Relaxed structures: Cd4SSeTe2

In Cd4SSeTe2, every Cd atom was replaced by Mg, Zn or Hg. Each began in the structure of Cd4SSeTe2, and the atoms and the lattice relaxed within its symmetry.

Cd4SSeTe2 (Pm), relaxed in PBE+D3(BJ) (CP2K):
{"group": "Pm", "cell": {"a": 7.27, "b": 4.429, "c": 7.67, "beta": 90.02}, "sites": [["Cd", "1a", 0.5138, 0, 0.3326], ["Cd", "1a", 0.9808, 0, 0.9909], ["Cd", "1b", 0.5314, 0.5, 0.8341], ["Cd", "1b", 0.979, 0.5, 0.5091], ["S", "1b", 0.8811, 0.5, 0.835], ["Se", "1a", 0.8783, 0, 0.3315], ["Te", "1a", 0.371, 0, 0.9958], ["Te", "1b", 0.3687, 0.5, 0.5043]]}

Zn4SSeTe2 (Pm), relaxed in PBE+D3(BJ) (CP2K):
{"group": "Pm", "cell": {"a": 6.765, "b": 4.113, "c": 7.121, "beta": 90.02}, "sites": [["S", "1b", 0.8786, 0.5, 0.8347], ["Se", "1a", 0.8763, 0, 0.3322], ["Te", "1a", 0.3724, 0, 0.9957], ["Te", "1b", 0.3695, 0.5, 0.5039], ["Zn", "1a", 0.5145, 0, 0.3328], ["Zn", "1a", 0.9807, 0, 0.9896], ["Zn", "1b", 0.5333, 0.5, 0.8335], ["Zn", "1b", 0.9788, 0.5, 0.5109]]}

Hg4SSeTe2 (Pm), relaxed in PBEsol (VASP):
{"group": "Pm", "cell": {"a": 7.267, "b": 4.432, "c": 7.669, "beta": 90.04}, "sites": [["Hg", "1a", 0.5092, 0, 0.3317], ["Hg", "1a", 0.9842, 0, 0.9928], ["Hg", "1b", 0.5313, 0.5, 0.8338], ["Hg", "1b", 0.9817, 0.5, 0.5087], ["S", "1b", 0.8804, 0.5, 0.8352], ["Se", "1a", 0.875, 0, 0.3322], ["Te", "1a", 0.3725, 0, 0.9946], ["Te", "1b", 0.3697, 0.5, 0.5043]]}

Hg4SSeTe2 (Pm), relaxed in PBE+D3(BJ) (CP2K):
{"group": "Pm", "cell": {"a": 7.357, "b": 4.471, "c": 7.731, "beta": 90.07}, "sites": [["Hg", "1a", 0.51, 0, 0.3305], ["Hg", "1a", 0.9828, 0, 0.994], ["Hg", "1b", 0.5344, 0.5, 0.8337], ["Hg", "1b", 0.9808, 0.5, 0.5092], ["S", "1b", 0.8816, 0.5, 0.8361], ["Se", "1a", 0.8748, 0, 0.3328], ["Te", "1a", 0.371, 0, 0.993], ["Te", "1b", 0.3686, 0.5, 0.5042]]}

Hg4SSeTe2 (Pm), held on the lattice of Cd4SSeTe2, relaxed in PBEsol (VASP):
{"group": "Pm", "cell": {"a": 7.208, "b": 4.401, "c": 7.619, "beta": 90.03}, "sites": [["Hg", "1a", 0.5089, 0, 0.3314], ["Hg", "1a", 0.9834, 0, 0.9927], ["Hg", "1b", 0.5321, 0.5, 0.8341], ["Hg", "1b", 0.981, 0.5, 0.5086], ["S", "1b", 0.8816, 0.5, 0.8354], ["Se", "1a", 0.8755, 0, 0.3321], ["Te", "1a", 0.3721, 0, 0.9943], ["Te", "1b", 0.3695, 0.5, 0.5047]]}

Hg4SSeTe2 (Pm), held on the lattice of Cd4SSeTe2, relaxed in PBE+D3(BJ) (CP2K):
{"group": "Pm", "cell": {"a": 7.268, "b": 4.429, "c": 7.671, "beta": 90.02}, "sites": [["Hg", "1a", 0.5093, 0, 0.3307], ["Hg", "1a", 0.9816, 0, 0.9933], ["Hg", "1b", 0.5354, 0.5, 0.8345], ["Hg", "1b", 0.9797, 0.5, 0.5084], ["S", "1b", 0.8836, 0.5, 0.8357], ["Se", "1a", 0.8754, 0, 0.332], ["Te", "1a", 0.3706, 0, 0.9933], ["Te", "1b", 0.3684, 0.5, 0.5055]]}
